Relaxed structures: SnGe3

Films of SnGe3 with (10-10) faces were cut to different thicknesses. Hydrogen caps every broken bond. The in-plane lattice was held at the bulk's, and all atoms relaxed.

The (10-10) surface of SnGe3 (P-3m1), 3.6 Å film, hydrogen-capped, relaxed in r2SCAN:
16
Lattice="4.1687 0 0 0 13.7193 0 0 0 18.3766" pbc="T T F"
H 0 1.528 6.631
H 0 4.949 6.593
H 2.084 8.76 7.516
H 2.084 11.98 7.807
Ge 0 2.025 8.085
Ge 0 4.467 8.051
Ge 2.084 1.21 9.127
Sn 2.084 5.463 9.218
Sn 2.084 8.256 9.159
Ge 2.084 12.509 9.249
Ge 0 9.252 10.326
Ge 0 11.694 10.291
H 2.084 1.739 10.57
H 2.084 4.959 10.861
H 0 12.192 11.745
H 0 8.77 11.783

The (10-10) surface of SnGe3 (P-3m1), 7.2 Å film, hydrogen-capped, relaxed in r2SCAN:
24
Lattice="4.1687 0 0 0 13.7193 0 0 0 21.9809" pbc="T T F"
H 0 4.818 6.478
H 0 1.392 6.75
H 2.084 8.79 7.48
H 2.084 12.003 7.869
Ge 0 4.431 7.966
Ge 0 1.989 8.171
Sn 2.084 5.443 9.147
Sn 2.084 8.259 9.121
Ge 2.084 1.224 9.283
Ge 2.084 12.5 9.328
Ge 0 9.199 10.372
Ge 0 11.672 10.397
Ge 2.084 2.047 11.584
Ge 2.084 4.52 11.609
Ge 0 1.219 12.653
Ge 0 12.495 12.698
Sn 0 8.277 12.834
Sn 0 5.46 12.86
Ge 2.084 11.731 13.81
Ge 2.084 9.288 14.015
H 0 1.716 14.112
H 0 4.929 14.501
H 2.084 12.327 15.231
H 2.084 8.901 15.503

The (10-10) surface of SnGe3 (P-3m1), 10.8 Å film, hydrogen-capped, relaxed in r2SCAN:
32
Lattice="4.1687 0 0 0 13.7193 0 0 0 25.5853" pbc="T T F"
H 0 4.741 6.419
H 0 1.329 6.821
H 2.084 8.776 7.421
Ge 0 4.409 7.921
H 2.084 11.979 7.949
Ge 0 1.976 8.221
Sn 2.084 5.437 9.089
Sn 2.084 8.263 9.069
Ge 2.084 1.221 9.344
Ge 2.084 12.505 9.399
Ge 0 9.211 10.32
Ge 0 11.682 10.469
Ge 2.084 4.515 11.558
Ge 2.084 2.038 11.65
Ge 0 1.239 12.783
Sn 0 5.454 12.818
Sn 0 8.266 12.767
Ge 0 12.48 12.802
Ge 2.084 11.681 13.935
Ge 2.084 9.204 14.027
Ge 0 2.037 15.116
Ge 0 4.509 15.265
Ge 2.084 1.215 16.187
Ge 2.084 12.499 16.241
Sn 2.084 5.456 16.516
Sn 2.084 8.283 16.496
Ge 0 11.744 17.364
H 2.084 1.74 17.637
Ge 0 9.31 17.664
H 2.084 4.943 18.164
H 0 12.39 18.764
H 0 8.979 19.166

The (10-10) surface of SnGe3 (P-3m1), 14.4 Å film, hydrogen-capped, relaxed in r2SCAN:
40
Lattice="4.1687 0 0 0 13.7193 0 0 0 29.1896" pbc="T T F"
H 0 4.676 6.382
H 0 1.28 6.879
H 2.084 8.773 7.383
Ge 0 4.387 7.893
H 2.084 11.973 8.001
Ge 0 1.962 8.262
Sn 2.084 5.432 9.045
Sn 2.084 8.265 9.033
Ge 2.084 1.218 9.395
Ge 2.084 12.505 9.449
Ge 0 9.207 10.288
Ge 0 11.675 10.514
Ge 2.084 4.522 11.52
Ge 2.084 2.048 11.698
Sn 0 8.269 12.733
Ge 0 1.24 12.835
Sn 0 5.454 12.777
Ge 0 12.487 12.852
Ge 2.084 9.23 13.974
Ge 2.084 11.708 14.002
Ge 0 2.012 15.188
Ge 0 4.489 15.215
Ge 2.084 1.233 16.338
Sn 2.084 8.265 16.413
Ge 2.084 12.48 16.354
Sn 2.084 5.45 16.457
Ge 0 11.671 17.492
Ge 0 9.197 17.669
Ge 2.084 2.044 18.676
Ge 2.084 4.512 18.901
Ge 0 1.214 19.741
Ge 0 12.501 19.794
Sn 0 8.288 20.144
Sn 0 5.455 20.157
Ge 2.084 11.757 20.927
H 0 1.747 21.189
Ge 2.084 9.332 21.297
H 0 4.946 21.807
H 2.084 12.44 22.31
H 2.084 9.043 22.807
